Crystal record: Ca2MgSe3 (Cc)

This crystal was derived from MgSe (F-43m) by replacing 66.7% of the Mg by Ca in an ordered pattern.

Our DFT code relaxed the cell in r2SCAN, with our DFT code's soft PAW datasets, plane waves to 500 eV, Gaussian smearing of 0.02 eV. That geometry also served for the hybrid HSE06 (our DFT code). A copy was also relaxed with PBEsol (our DFT code).

Computing times, on virtual CPUs of a shared Intel Xeon server
Method | k-points | One run
r2SCAN (our DFT code) | 4×4×4 | 4.1 min on 2 CPUs
PBEsol (our DFT code) | 4×4×4 | 3.1 min on 1 CPU
r2SCAN+rVV10 (VASP) | 4×4×4 | not given
rMS-RPBEl (VASP) | 4×4×4 | not given
r2SCANh (VASP) | 2×2×2 | not given
HSE06 (our DFT code) | 2×2×2 | 1.9 min on 1 CPU
One run is the wall time to compute the 12-atom cell from scratch, at fixed geometry with those k-points, plus any analysis of its bands, orbitals and charges, which differs between methods.

The crystal is monoclinic (Cc). Its primitive cell in POSCAR format:
Ca2MgSe3
1.0
3.1994 -6.4258 3.1236
3.2264 3.2264 -6.2472
3.1799 3.1799 6.2011
Mg Ca Se
2 4 6
Direct
0.9925 0.9987 0.0038
0.6742 0.8395 0.5038
0.9999 0.5001 0.4989
0.3179 0.1592 0.5007
0.3488 0.6746 0.0007
0.6668 0.3336 0.9989
0.0062 0.3567 0.1117
0.973 0.8731 0.6466
0.3578 0.5608 0.6133
0.3088 0.0363 0.1133
0.6937 0.7335 0.1466
0.6605 0.1839 0.6117

At 0 K, r2SCAN finds no imaginary vibration at the zone centre. Its r2SCAN energy of mixing from MgSe and CaSe in the F-43m structure is +17 meV/atom.

Property | Method and value
Band gap (eV) | r2SCAN gives 3.50, HSE06 gives 3.86, PBEsol gives 2.86
Formation energy (eV/atom) | r2SCAN gives −1.817, PBEsol gives −1.541
Volume per atom (Å³) | r2SCAN gives 31.98, PBEsol gives 31.37
Mean static permittivity | r2SCAN gives 6.4, PBEsol gives 6.8
Bulk modulus (GPa) | PBEsol gives 37
Harmonic-mean electron mass (m_e) | r2SCAN gives 0.293

In r2SCAN the gap is indirect; the valence edge is mainly Se p; the conduction edge is mainly Ca s and Se s.